Relaxed structures: GeTe

In GeTe, every Ge atom was replaced by Sn or Pb. Each began in the structure of GeTe, and the atoms and the lattice relaxed within its symmetry.

SnTe (Fm-3m), held on the lattice of GeTe, relaxed in PBE (SIESTA):
{"group": "Fm-3m", "cell": {"a": 6.06}, "sites": [["Sn", "4a", 0, 0, 0], ["Te", "4b", 0, 0, 0.5]]}
